Relaxed structures: Ti2GaAl

Films of Ti2GaAl with (110) faces were cut to different thicknesses. Each has the bulk's composition, and bare surfaces. Indices refer to the conventional cell of the ordered crystal (Pmmm). On the tetragonal axes of the simpler crystal in which Al and Ga aren't told apart, (110) is of the type {101}. The in-plane lattice was held at the bulk's, and all atoms relaxed.

Ti2GaAl (Pmmm), relaxed in PBEsol (VASP):
{"group": "Pmmm", "cell": {"a": 2.799, "b": 3.976, "c": 5.538}, "sites": [["Al", "1a", 0, 0, 0], ["Ga", "1c", 0, 0, 0.5], ["Ti", "2t", 0.5, 0.5, 0.2516]]}

The (110) surface of Ti2GaAl (Pmmm), 4.6 Å film, relaxed in PBEsol (VASP):
8
Lattice="5.5383 0 0 0 4.8622 0 0 0 15.2911" pbc="T T F"
Al 0 3.203 6.41
Ga 2.769 3.2 6.459
Ti 1.373 0.802 6.582
Ti 4.165 0.802 6.582
Ti 1.373 4.081 8.709
Ti 4.165 4.081 8.709
Ga 2.769 1.682 8.832
Al 0 1.679 8.881

The (110) surface of Ti2GaAl (Pmmm), 6.9 Å film, relaxed in PBEsol (VASP):
12
Lattice="5.5383 0 0 0 4.8622 0 0 0 17.5822" pbc="T T F"
Al 0 3.187 6.403
Ga 2.769 3.189 6.424
Ti 1.395 0.772 6.592
Ti 4.144 0.772 6.592
Al 0 1.634 8.791
Ga 2.769 1.634 8.791
Ti 1.384 4.065 8.791
Ti 4.155 4.065 8.791
Ti 1.395 2.496 10.99
Ti 4.144 2.496 10.99
Al 0 0.081 11.18
Ga 2.769 0.078 11.159

The (110) surface of Ti2GaAl (Pmmm), 9.2 Å film, relaxed in PBEsol (VASP):
16
Lattice="5.5383 0 0 0 4.8622 0 0 0 19.8733" pbc="T T F"
Al 0 3.171 6.412
Ga 2.769 3.17 6.427
Ti 1.398 0.751 6.578
Ti 4.14 0.751 6.578
Al 0 1.626 8.78
Ga 2.769 1.626 8.792
Ti 1.387 4.053 8.813
Ti 4.151 4.053 8.813
Al 0 0.028 11.093
Ga 2.769 0.028 11.081
Ti 1.387 2.463 11.06
Ti 4.151 2.463 11.06
Ti 1.398 0.903 13.295
Ti 4.14 0.903 13.295
Ga 2.769 3.346 13.446
Al 0 3.345 13.462
